Relaxed structures: SnSi6CGe6

In SnSi6CGe6, every Sn atom was replaced by Zr, Ta or Pb. Each began in the structure of SnSi6CGe6, and the atoms and the lattice relaxed within its symmetry.

SnSi6CGe6 (R3m), unstable to distortion according to a learned potential, relaxed in PBEsol (VASP):
{"group": "R3m", "cell": {"a": 3.862, "c": 66.915}, "sites": [["C", "3a", 0, 0, 0.104], ["Ge", "3a", 0, 0, 0.2505], ["Ge", "3a", 0, 0, 0.3946], ["Ge", "3a", 0, 0, 0.5357], ["Ge", "3a", 0, 0, 0.68], ["Ge", "3a", 0, 0, 0.8214], ["Ge", "3a", 0, 0, 0.9653], ["Si", "3a", 0, 0, 0.0011], ["Si", "3a", 0, 0, 0.2863], ["Si", "3a", 0, 0, 0.4303], ["Si", "3a", 0, 0, 0.5715], ["Si", "3a", 0, 0, 0.7158], ["Si", "3a", 0, 0, 0.8567], ["Sn", "3a", 0, 0, 0.1367]]}

ZrSi6CGe6 (R3m), unstable to distortion according to a learned potential, relaxed in PBEsol (VASP):
{"group": "R3m", "cell": {"a": 3.797, "c": 67.163}, "sites": [["C", "3a", 0, 0, 0.9027], ["Ge", "3a", 0, 0, 0.0332], ["Ge", "3a", 0, 0, 0.1777], ["Ge", "3a", 0, 0, 0.3181], ["Ge", "3a", 0, 0, 0.4632], ["Ge", "3a", 0, 0, 0.6036], ["Ge", "3a", 0, 0, 0.7482], ["Si", "3a", 0, 0, 0.1429], ["Si", "3a", 0, 0, 0.2826], ["Si", "3a", 0, 0, 0.4276], ["Si", "3a", 0, 0, 0.5679], ["Si", "3a", 0, 0, 0.7126], ["Si", "3a", 0, 0, 0.9976], ["Zr", "3a", 0, 0, 0.872]]}

TaSi6CGe6 (R3m), unstable to distortion according to a learned potential, relaxed in PBEsol (VASP):
{"group": "R3m", "cell": {"a": 3.839, "c": 65.047}, "sites": [["C", "3a", 0, 0, 0.9003], ["Ge", "3a", 0, 0, 0.0335], ["Ge", "3a", 0, 0, 0.182], ["Ge", "3a", 0, 0, 0.3171], ["Ge", "3a", 0, 0, 0.4663], ["Ge", "3a", 0, 0, 0.6013], ["Ge", "3a", 0, 0, 0.7498], ["Si", "3a", 0, 0, 0.1457], ["Si", "3a", 0, 0, 0.2803], ["Si", "3a", 0, 0, 0.4294], ["Si", "3a", 0, 0, 0.5644], ["Si", "3a", 0, 0, 0.7131], ["Si", "3a", 0, 0, 0.9967], ["Ta", "3a", 0, 0, 0.8699]]}

PbSi6CGe6 (R3m), unstable to distortion according to a learned potential, relaxed in PBEsol (VASP):
{"group": "R3m", "cell": {"a": 3.867, "c": 67.632}, "sites": [["C", "3a", 0, 0, 0.8978], ["Ge", "3a", 0, 0, 0.0346], ["Ge", "3a", 0, 0, 0.177], ["Ge", "3a", 0, 0, 0.3204], ["Ge", "3a", 0, 0, 0.4632], ["Ge", "3a", 0, 0, 0.6062], ["Ge", "3a", 0, 0, 0.7488], ["Pb", "3a", 0, 0, 0.8639], ["Si", "3a", 0, 0, 0.1421], ["Si", "3a", 0, 0, 0.2849], ["Si", "3a", 0, 0, 0.4276], ["Si", "3a", 0, 0, 0.5709], ["Si", "3a", 0, 0, 0.7134], ["Si", "3a", 0, 0, 0.9992]]}
